Hexagonal Cs3V2F9 from first principles

The starting structure is that of Cs3Fe2F9 (P63/mmc), with Fe replaced by V.

VASP relaxed the atoms and the lattice in PBE+U, with PBE PAW potentials (F, V_pv, Cs_sv), a 520 eV cutoff, Gaussian smearing of 0.05 eV, U = 3.25 eV on V d and 4×4×2 k-points along the computed cell's own vectors. r2SCAN was run once at that geometry, with no U, from the same starting spins. The spins are collinear and spin–orbit coupling is left out, so no moment has an orbital part. An atom's moment is the part within a sphere round it, so the atoms' moments needn't add up to the cell's. In a test, such moments on V to Ni lay typically 0.2 to 0.4 μB from measured ordered moments. In a test, a search of spin orders like the one below ended with antiparallel spins for three in four known antiferromagnets, and with parallel ones for seven in eight ferromagnets.

Computing times, on virtual CPUs of a shared Intel Xeon server
Method | k-points | Work | Runs | Total CPU time
PBE+U (VASP) | 4×4×2 | 1 cell of 28 atoms, relaxed | 5 | 3 h
r2SCAN (VASP) | 4×4×2 | 1 cell of 28 atoms, fixed geometry | 1 | 2 h
A total includes any relaxation, mostly from another method's geometry, and further runs for band edges, spin states, other properties or references, whose cells and meshes can differ.

The PBE+U formation energy is against the pure elements, each relaxed by the same method but with no U on V. It includes the fitted corrections of Wang et al. (2021) that the Materials Project uses: −0.462 eV for each F and −1.700 eV for each V. In a test on known compounds, such values lay typically 0.05 eV per atom from measured enthalpies, and over 0.18 in one case of ten. It doesn't show whether the crystal is stable against other compounds.

The crystal is hexagonal (P63/mmc). Its 28-atom cell in fractional coordinates:
a, b, c = 6.45, 6.45, 15.512 Å; α, β, γ = 90°, 90°, 120°
F 0.2642 0.1321 0.75
F 0.1321 0.2642 0.25
F 0.1321 0.8679 0.25
F 0.8679 0.1321 0.75
F 0.8679 0.7358 0.75
F 0.7358 0.8679 0.25
F 0.3017 0.1509 0.0954
F 0.1509 0.3017 0.5954
F 0.1509 0.8491 0.5954
F 0.8491 0.1509 0.0954
F 0.8491 0.6983 0.0954
F 0.6983 0.8491 0.9046
F 0.1509 0.3017 0.9046
F 0.6983 0.8491 0.5954
F 0.1509 0.8491 0.9046
F 0.8491 0.1509 0.4046
F 0.3017 0.1509 0.4046
F 0.8491 0.6983 0.4046
V 0 0 0.6546
V 0 0 0.1546
V 0 0 0.3454
V 0 0 0.8454
Cs 0.6667 0.3333 0.25
Cs 0.3333 0.6667 0.75
Cs 0.6667 0.3333 0.939
Cs 0.3333 0.6667 0.439
Cs 0.3333 0.6667 0.061
Cs 0.6667 0.3333 0.561

Spin moments in μB, in the same order of atoms:
PBE+U: 0.00 0.00 0.00 0.00 0.00 0.00 0.01 0.01 0.01 0.01 0.01 0.01 0.01 0.01 0.01 0.01 0.01 0.01 1.89 1.89 1.89 1.89 0.00 0.00 0.00 0.00 0.00 0.00
r2SCAN: 0.01 0.01 0.01 0.01 0.01 0.01 0.01 0.01 0.01 0.01 0.01 0.01 0.01 0.01 0.01 0.01 0.01 0.01 1.84 1.84 1.84 1.84 0.00 0.00 0.00 0.00 0.00 0.00

Net spin moment of the 28-atom cell: PBE+U gives 8.00 μB, r2SCAN gives 8.00 μB
Formation energy: PBE+U gives −3.201 eV/atom
Volume: PBE+U gives 19.96 Å³ per atom

In PBE+U the state given has parallel spins, and a gap at the computed k-points. Its spins started with sizes of 3 μB on V. The crystal was first relaxed from a start with parallel spins, and two other patterns of signs were then tried at that geometry. The first state is the one given. The nearest other had antiparallel spins that cancel, and lay within 1 meV per atom of V of it, above or below. So small a difference leaves the true order open. The relaxation kept the symmetry of the atoms and their starting spins. Any distortions of under 0.02 Å were then averaged out.